ScNb2VB4 (P1)

This crystal was built from ScNb2VB4 (Amm2; itself made from HfTaB2 by substitution) by rearranging the Sc and Nb atoms into a pattern of space group P1.

Method
PBE: plane-wave DFT, gave the structure
SevenNet-0: machine-learned potential, relaxed for itself
r2SCAN+rVV10: meta-GGA DFT, relaxed for itself

Computing times, on virtual CPUs of a shared Intel Xeon (Granite Rapids) server
Method | k-points | One run
PBE | 8×5×5 | 3.5 min on 2 CPUs
r2SCAN+rVV10 | 8×5×5 | 2.3 min on 4 CPUs
SevenNet-0 | n/a | under 1 s on 1 CPU
One run is the wall time to compute the 16-atom cell from scratch, at fixed geometry with those k-points, plus any analysis of its bands, orbitals and charges, which differs between methods.

The density of states is a broadened average over interpolated bands, and can be 20% or more from the value at the Fermi level itself. The k-mesh alone can make changes of about 3% in the density of states, so its trend here is hardly resolved.

Structure
Triclinic, P1 (No. 1), with a = 4.668 Å, b = 6.223 Å, c = 6.593 Å, α = 89.8°, β = 69.5°, γ = 89.9°
B (0.668, 0.504, 0.221), (0.161, 0.503, 0.721), (0.828, 0.243, 0.278), (0.339, 0.242, 0.778), (0.671, 0.999, 0.222), (0.171, 0.999, 0.726), (0.838, 0.756, 0.281), (0.339, 0.756, 0.778)
Sc (0.221, 0.498, 0.073), (0.270, 0.246, 0.424)
Nb (0.711, 0.501, 0.572), (0.782, 0.244, 0.925), (0.277, 0.755, 0.428), (0.782, 0.755, 0.927)
V (0.212, 0.999, 0.067), (0.700, 0.000, 0.569)

Properties
Formation energy (eV/atom): PBE gives −0.675, SevenNet-0 gives −0.727, r2SCAN+rVV10 gives −0.736
Volume per atom (Å³): PBE gives 11.21, SevenNet-0 gives 11.30, r2SCAN+rVV10 gives 11.10
Bulk modulus (GPa): SevenNet-0 gives 204
Density of states within 0.4 eV of E_F (states/eV per atom): PBE gives 0.43, r2SCAN+rVV10 gives 0.39

It has no band gap in PBE, and the states at the Fermi level are mainly Nb d and V d.

Stability
At 0 K, SevenNet-0 finds no imaginary vibration in a supercell of 32 atoms.